Relaxed structures: CrAl3

In CrAl3, every Cr atom was replaced by Ti, Nb or Ta. Each began in the structure of CrAl3, and the atoms and the lattice relaxed within its symmetry.

CrAl3 (I4/mmm), spin-polarized, relaxed in r2SCAN-L (VASP):
{"group": "I4/mmm", "cell": {"a": 3.787, "c": 8.003}, "sites": [["Al", "2b", 0, 0, 0.5], ["Al", "4d", 0, 0.5, 0.25], ["Cr", "2a", 0, 0, 0]]}

TiAl3 (I4/mmm), relaxed in r2SCAN-L (VASP):
{"group": "I4/mmm", "cell": {"a": 3.816, "c": 8.506}, "sites": [["Al", "2b", 0, 0, 0.5], ["Al", "4d", 0, 0.5, 0.25], ["Ti", "2a", 0, 0, 0]]}

TiAl3 (I4/mmm), relaxed in HISS (our DFT code):
{"group": "I4/mmm", "cell": {"a": 3.803, "c": 8.574}, "sites": [["Al", "2b", 0, 0, 0.5], ["Al", "4d", 0, 0.5, 0.25], ["Ti", "2a", 0, 0, 0]]}

NbAl3 (I4/mmm), relaxed in r2SCAN-L (VASP):
{"group": "I4/mmm", "cell": {"a": 3.826, "c": 8.553}, "sites": [["Al", "2b", 0, 0, 0.5], ["Al", "4d", 0, 0.5, 0.25], ["Nb", "2a", 0, 0, 0]]}

TaAl3 (I4/mmm), relaxed in HISS (our DFT code):
{"group": "I4/mmm", "cell": {"a": 3.824, "c": 8.501}, "sites": [["Al", "2b", 0, 0, 0.5], ["Al", "4d", 0, 0.5, 0.25], ["Ta", "2a", 0, 0, 0]]}

TiAl3 (I4/mmm), held on the lattice of CrAl3, relaxed in r2SCAN (our DFT code):
{"group": "I4/mmm", "cell": {"a": 3.823, "c": 8.047}, "sites": [["Al", "2b", 0, 0, 0.5], ["Al", "4d", 0, 0.5, 0.25], ["Ti", "2a", 0, 0, 0]]}

TiAl3 (I4/mmm), held on the lattice of CrAl3, relaxed in PBEsol (our DFT code):
{"group": "I4/mmm", "cell": {"a": 3.76, "c": 7.997}, "sites": [["Al", "2b", 0, 0, 0.5], ["Al", "4d", 0, 0.5, 0.25], ["Ti", "2a", 0, 0, 0]]}

TiAl3 (I4/mmm), held on the lattice of CrAl3, relaxed in LDA (GPAW):
{"group": "I4/mmm", "cell": {"a": 3.718, "c": 7.93}, "sites": [["Al", "2b", 0, 0, 0.5], ["Al", "4d", 0, 0.5, 0.25], ["Ti", "2a", 0, 0, 0]]}

TiAl3 (I4/mmm), held on the lattice of CrAl3, relaxed in r2SCAN-L (VASP):
{"group": "I4/mmm", "cell": {"a": 3.787, "c": 8.003}, "sites": [["Al", "2b", 0, 0, 0.5], ["Al", "4d", 0, 0.5, 0.25], ["Ti", "2a", 0, 0, 0]]}

TiAl3 (I4/mmm), held on the lattice of CrAl3, relaxed in HSE06 (our DFT code):
{"group": "I4/mmm", "cell": {"a": 3.88, "c": 8.109}, "sites": [["Al", "2b", 0, 0, 0.5], ["Al", "4d", 0, 0.5, 0.25], ["Ti", "2a", 0, 0, 0]]}

TiAl3 (I4/mmm), held on the lattice of CrAl3, relaxed in HISS (our DFT code):
{"group": "I4/mmm", "cell": {"a": 3.896, "c": 8.108}, "sites": [["Al", "2b", 0, 0, 0.5], ["Al", "4d", 0, 0.5, 0.25], ["Ti", "2a", 0, 0, 0]]}
